Crystal record: Pd5SiP (P4/mmm)

Pd5SiP was built from Ni5SiP (P4/mmm) by replacing Ni by Pd.

How was it computed?
r2SCAN: meta-GGA DFT (our DFT code), gave the structure
HSE06: hybrid DFT (our DFT code), relaxed for itself
PBEsol: plane-wave DFT (our DFT code), relaxed for itself

Computing times, on virtual CPUs of a shared AMD EPYC server
Method | k-points | One run
r2SCAN (our DFT code) | 11×11×7 | 61 s on 1 CPU
r2SCAN (GPAW) | 11×11×7 | not given
PBEsol (our DFT code) | 11×11×7 | 47 s on 1 CPU
rMS-RPBEl (VASP) | 11×11×7 | not given
r2SCAN (our DFT code, second run) | 11×11×7 | 36 s on 1 CPU
HSE06 (our DFT code) | 9×9×6 | 76 s on 8 CPUs
HSE12 (our DFT code) | 9×9×6 | 91 s on 8 CPUs
PBEsol+DMFT (w2dynamics) | 10×10×6 | not given
One run is the wall time to compute the 7-atom cell from scratch, at fixed geometry with those k-points, plus any analysis of its bands, orbitals and charges, which differs between methods. DMFT's k-points and times are for primitive cells, which can have fewer atoms, and one run covers its bands and all the iterations of its loop.

A machine-learned potential finds that this structure, once disturbed, distorts and gains at least 68 meV per atom. The formation energy's elemental references include orthorhombic P. HSE06 tends to make a metal's bands too wide and its moments too large, so a GGA is often nearer to measurement. The density of states is a broadened average over interpolated bands, and can be 20% or more from the value at the Fermi level itself.

Where are the atoms?
{"space_group": "P4/mmm (No. 123)", "abc_angstrom": [3.883, 3.883, 6.742], "angles": [90, 90, 90], "sites": [["Si", "1c", 0.5, 0.5, 0], ["P", "1b", 0, 0, 0.5], ["Pd", "1a", 0, 0, 0], ["Pd", "4i", 0, 0.5, 0.287]]}

What does the calculation predict?
Property | r2SCAN | HSE06 | PBEsol
Formation energy (eV/atom) | −0.481 | −0.626 | −0.535
Volume per atom (Å³) | 14.52 | 14.42 | 14.25
Bulk modulus (GPa) | n/a | n/a | 202
Density of states at E_F (states/eV per atom) | 0.44 | 0.35 | 0.44
Shear modulus (GPa) | n/a | n/a | 58
Debye temperature from elasticity (K) | n/a | n/a | 335

It has no band gap in r2SCAN. It has none in HSE06 or HSE12 either. BLYP in the program VASP disagrees on the volume per atom, giving 15.92 Å³. Dynamical mean-field theory (PBEsol+DMFT in w2dynamics; U = 5.1 eV and J = 0.7 eV on Pd d; a static U of 2 eV on P p) describes the paramagnet at 600 K. Such results depend on U and J, and some true Mott insulators stay metals. The paramagnet is a Fermi liquid. It has a mass enhancement of 1.0 and no large unscreened d moment.

What is known of its stability?
At 0 K, PBEsol finds no imaginary vibration at the zone centre, though the machine-learned potential PET-OMat-S finds it unstable, with imaginary vibration in a supercell of 56 atoms (down to 58i cm⁻¹).